Relaxed structures: Ca4GaSb

In Ca4GaSb, every Sb atom was replaced by P or Sn. Each began in the structure of Ca4GaSb, and the atoms and the lattice relaxed within its symmetry.

Ca4GaSn (P4/mmm), relaxed in r2SCAN:
{"group": "P4/mmm", "cell": {"a": 5.225, "c": 7.582}, "sites": [["Ca", "4i", 0, 0.5, 0.2485], ["Ga", "1a", 0, 0, 0], ["Sn", "1d", 0.5, 0.5, 0.5]]}
